Computed properties of ZnCdNb2O7 (Imma)

ZnCdNb2O7 was built from Hg2Nb2O7 (Fd-3m) by replacing Hg by Cd, then replacing 50% of the Cd by Zn in an ordered pattern.

The DFT code relaxed the cell in PBEsol, with the DFT code's soft PAW datasets, plane waves to 420 eV, Gaussian smearing of 0.02 eV. That geometry also served for the hybrid HSEsol. A copy was also relaxed with the machine-learned potential SevenNet-l3i5.

Computing times, on virtual CPUs of a shared Intel Xeon (Granite Rapids) server
Method | k-points | One run
PBEsol | 4×4×4 | 2.1 min on 1 CPU
r2SCAN | 4×4×4 | 78 s on 2 CPUs
HSEsol | 2×2×2 | 3.3 min on 1 CPU
SevenNet-l3i5 | n/a | 1.5 s on 1 CPU
One run is the wall time to compute the 22-atom cell from scratch, at fixed geometry with those k-points, plus any analysis of its bands, orbitals and charges, which differs between methods.

A machine-learned potential finds that this structure, once disturbed, distorts and gains at least 34 meV per atom. In PBEsol, the valence edge lies off the points of symmetry and was only roughly located, which at times puts the hole mass 10% or more off.

The crystal is orthorhombic, Imma (No. 74), with a = 7.169 Å, b = 7.304 Å, c = 10.286 Å. Its sites are O 4e (0, 3/4, 0.1480), 16j (0.302, 0.053, 0.1258), 4e (0, 1/4, 0.5671), 4e (0, 1/4, 0.1749); Nb 4b (0, 0, 1/2), 4c (1/4, 1/4, 1/4); Cd 4a (0, 0, 0); Zn 4d (1/4, 1/4, 3/4). Nb has 6 O at 1.95 to 1.96 Å; Zn has 8 O at 2.08 to 2.60 Å; Cd has 8 O at 2.38 to 2.56 Å.

Property | Method and value
Band gap (eV) | PBEsol gives 1.70, HSEsol gives 3.18
Formation energy (eV/atom) | PBEsol gives −2.110, SevenNet-l3i5 gives −1.985
Volume per atom (Å³) | PBEsol gives 12.24, SevenNet-l3i5 gives 12.97
Bulk modulus (GPa) | PBEsol gives 150, SevenNet-l3i5 gives 144
Harmonic-mean electron mass (m_e) | PBEsol gives 0.309
Harmonic-mean hole mass (m_e) | PBEsol gives 1.22

In PBEsol the gap is indirect; the valence edge is mainly O p.

At 0 K, PBEsol finds it unstable, with imaginary vibration at the zone centre (down to 138i cm⁻¹).